Crystal record: KRb3Hg2O4 (Amm2)

This crystal was modelled from Rb2NiO2 (I4/mmm) by replacing 25% of the Rb by K in an ordered pattern, then replacing Ni by Hg.

How was it computed?
PBE: plane-wave DFT, gave the structure
SevenNet-l3i5: machine-learned potential, relaxed for itself

Computing times, on virtual CPUs of a shared Intel Xeon (Granite Rapids) server
Method | k-points | One run
PBE | 4×4×4 | 92 s on 1 CPU
SevenNet-l3i5 | n/a | under 1 s on 1 CPU
One run is the wall time to compute the 10-atom cell from scratch, at fixed geometry with those k-points, plus any analysis of its bands, orbitals and charges, which differs between methods.

Spin-orbit coupling is left out of the properties listed below, though the crystal holds Hg.

What does the calculation predict?
Property | PBE | SevenNet-l3i5
Band gap (eV) | 2.11 | n/a
Formation energy (eV/atom) | −1.050 | n/a
Volume per atom (Å³) | 25.06 | 25.36
Bulk modulus (GPa) | 24 | 22
Harmonic-mean electron mass (m_e) | 0.736 | n/a
Shear modulus (GPa) | 12 | 11

In PBE the gap is direct in this ordered cell; the valence edge is mainly O p.

What is known of its stability?
At 0 K, PBE finds no imaginary vibration at the zone centre.

Where are the atoms?
Orthorhombic, Amm2 (No. 38), with a = 5.923 Å, b = 5.930 Å, c = 14.267 Å
O 2a (0, 0, 0.8636), 2b (1/2, 0, 0.3587), 2a (0, 0, 0.1420), 2b (1/2, 0, 0.6366)
Hg 2a (0, 0, 0.0027), 2b (1/2, 0, 0.4977)
K 2a (0, 0, 0.3322)
Rb 2b (1/2, 0, 0.8331), 2a (0, 0, 0.6676), 2b (1/2, 0, 0.1656)

K has 5 O at 2.71 to 3.00 Å; Rb has 5 O at 2.76 to 2.99 Å.